Computed properties of Li3MgRu4Zn4 (Cm)

This crystal was built from MgRhZn (Amm2) by replacing 75% of the Mg by Li in an ordered pattern, then replacing Rh by Ru.

The geometry is from r2SCAN (500 eV cutoff) under symmetry constraints. Values from PBEsol and the machine-learned potential PET-OMat-S follow a separate relaxation.

Computing times, on virtual CPUs of a shared AMD EPYC server
Method | k-points | One run
r2SCAN | 7×7×5 | 2.2 min on 1 CPU
PBEsol | 7×7×5 | 82 s on 1 CPU
PET-OMat-S | n/a | under 1 s on 1 CPU
One run is the wall time to compute the 12-atom cell from scratch, at fixed geometry with those k-points, plus any analysis of its bands, orbitals and charges, which differs between methods.

The cell's proportions changed by 43% as it relaxed. The density of states is a broadened average over interpolated bands, and can be 20% or more from the value at the Fermi level itself.

The crystal is monoclinic (Cm). Its primitive cell in POSCAR format:
Li3MgRu4Zn4
1.0
4.3237 2.483 0.2167
-4.3237 2.483 0.2167
0 -0.6239 7.4797
Li Mg Zn Ru
3 1 4 4
Direct
0.958 0.9516 0.049
0.4516 0.458 0.049
0.2203 0.7203 0.5432
0.7207 0.2207 0.544
0.1159 0.1009 0.7222
0.6009 0.6159 0.7222
0.3427 0.8427 0.2129
0.8445 0.3445 0.196
0.7685 0.763 0.3798
0.263 0.2685 0.3798
0.5511 0.0511 0.8829
0.0517 0.5517 0.875

At 0 K, PBEsol finds no imaginary vibration at the zone centre. In r2SCAN it is unstable against its elements.

Formation energy (eV/atom): r2SCAN gives 0.024, PBEsol gives 0.065, PET-OMat-S gives 0.022
Volume per atom (Å³): r2SCAN gives 13.48, PBEsol gives 13.28, PET-OMat-S gives 13.84
Bulk modulus (GPa): r2SCAN gives 123, PBEsol gives 125, PET-OMat-S gives 112
Density of states within 0.4 eV of E_F (states/eV per atom): r2SCAN gives 0.45, PBEsol gives 0.50
Shear modulus (GPa): r2SCAN gives 36, PBEsol gives 38, PET-OMat-S gives 41

It has no band gap in r2SCAN, and the states at the Fermi level are mainly Ru d.